Computed properties of TaRuRhCu (P4mm)

This crystal was derived from TaRuRhAl (P4mm; itself made from RuAl by substitution) by replacing Al by Cu.

Method
Structure relaxed by r2SCAN in our DFT code. Relaxed separately: PBEsol (our DFT code).

Computing times, on virtual CPUs of a shared Intel Xeon (Granite Rapids) server
Method | k-points | One run
r2SCAN (our DFT code) | 12×12×6 | 2.2 min on 1 CPU
r2SCAN (VASP) | 12×12×6 | not given
PBEsol (our DFT code) | 12×12×6 | 60 s on 1 CPU
SCAN (VASP) | 12×12×6 | not given
One run is the wall time to compute the 4-atom cell from scratch, at fixed geometry with those k-points, plus any analysis of its bands, orbitals and charges, which differs between methods.

The plasma energy is the unscreened one, from the bands' slopes on the Fermi surface, which was sampled on a fine grid of its own, and not on the k-mesh. It is not the plasmon's energy, which is shifted by transitions between bands. Among metals that have been measured, Drude fits to optical data mostly come within 10% of such values for simple and noble metals. They are up to about 40% lower for transition metals and their compounds, and lower still for strongly correlated ones. The mean over directions is a root mean square. Spin-orbit coupling can matter with Ta: in tests on metals with 5d elements, it lowered the plasma energy by 5% typically and 17% at most. The product ρλ of resistivity and mean free path follows from the Fermi surface alone, which was sampled on a fine grid of its own, and not on the k-mesh. It assumes one mean free path λ for all electrons, and gives neither ρ nor λ by itself. The smaller it is, the less resistivity a thin film's or wire's surfaces add. As a guide to real films it is rough: among metals that have been measured, fits to resistivity against thickness match it for some, and are larger for most, at times tenfold. The mean over directions is a harmonic one, and can be far from the value in any one direction: here the values in the basal plane and along c differ by a factor of up to 1.7. Spin-orbit coupling can matter with Ta: in tests on W and Pt, it raised ρλ by 10 to 25%.

Structure
data_TaRuRhCu
_symmetry_space_group_name_H-M 'P4mm'
_symmetry_Int_Tables_number 99
_cell_length_a 3.154
_cell_length_b 3.154
_cell_length_c 5.701
_cell_angle_alpha 90
_cell_angle_beta 90
_cell_angle_gamma 90
loop_
_atom_site_label
_atom_site_fract_x
_atom_site_fract_y
_atom_site_fract_z
Cu1 0 0 0.9999
Ru1 0.5 0.5 0.2406
Rh1 0.5 0.5 0.7632
Ta1 0 0 0.4963

Stability
At 0 K, the machine-learned potential PET-OMat-S finds no imaginary vibration in a supercell of 16 atoms.

Properties
Property | r2SCAN | PBEsol
Formation energy (eV/atom) | −0.334 | −0.277
Volume per atom (Å³) | 14.18 | 13.98
Drude plasma energy (mean over directions), in eV | 3.97 | 3.89
Resistivity times mean free path, ρλ (mean over directions), in 10⁻¹⁶ Ω m² | 15.4 | 15.2

It has no band gap in r2SCAN, and the states at the Fermi level are mainly Ru d and Rh d.